Computed properties of Zr2FeSi2 (P4/mbm)

The starting structure is a calculated one from the Alexandria database (agm003017721).

How was it computed?
Structure relaxed by r2SCAN in our DFT code. Also run on that structure: the hybrid HSE06 (our DFT code). Relaxed separately: PBEsol (our DFT code) and the machine-learned potential PET-OMat-S.

Computing times, on virtual CPUs of a shared AMD EPYC server
Method | k-points | One run
r2SCAN (our DFT code) | 5×5×7 | 40 s on 1 CPU
r2SCAN (GPAW) | 5×5×7 | not given
PBEsol (our DFT code) | 5×5×7 | 20 s on 1 CPU
r2SCAN+rVV10 (our DFT code) | 5×5×7 | 13 s on 1 CPU
HSE06 (our DFT code) | 5×5×7 | 41 s on 4 CPUs
PET-OMat-S | n/a | under 1 s on 1 CPU
PBEsol+DMFT (w2dynamics) | 8×6×6 | not given
One run is the wall time to compute the 10-atom cell from scratch, at fixed geometry with those k-points, plus any analysis of its bands, orbitals and charges, which differs between methods. DMFT's k-points and times are for primitive cells, which can have fewer atoms, and one run covers its bands and all the iterations of its loop.

The properties listed below are for a state with no moment on Fe. HSE06 tends to make a metal's bands too wide and its moments too large, so a GGA is often nearer to measurement. The density of states is a broadened average over interpolated bands, and can be 20% or more from the value at the Fermi level itself.

What does the calculation predict?
Property | r2SCAN | HSE06 | PBEsol | PET-OMat-S
Formation energy (eV/atom) | −0.658 | n/a | −0.819 | −0.742
Volume per atom (Å³) | 15.92 | n/a | 15.62 | 16.29
Density of states at E_F (states/eV per atom) | 0.63 | 0.35 | 0.57 | n/a
Highest phonon at Γ (cm⁻¹) | n/a | n/a | 444 | 424

It has no band gap in r2SCAN, and the states at the Fermi level are mainly Fe d and Zr d. It has none in HSE06 either. Dynamical mean-field theory (PBEsol+DMFT in w2dynamics; U = 6.6 eV and J = 0.82 eV on Fe d) describes the paramagnet at 600 K. Such results depend on U and J. The paramagnet is a Fermi liquid. It has a mass enhancement of 1.6 and no large unscreened d moment.

What is known of its stability?
At 0 K, PBEsol finds it unstable against strain.

Where are the atoms?
The crystal is tetragonal (P4/mbm). Its primitive cell in extended XYZ format, in Å:
10
Lattice="6.1799 0 0 0 6.1799 0 0 0 4.1682" pbc="T T T"
Si 2.23 5.32 2.084
Si 3.95 0.86 2.084
Si 0.86 2.23 2.084
Si 5.32 3.95 2.084
Fe 0 0 2.084
Fe 3.09 3.09 2.084
Zr 1.074 4.164 0
Zr 5.106 2.016 0
Zr 2.016 1.074 0
Zr 4.164 5.106 0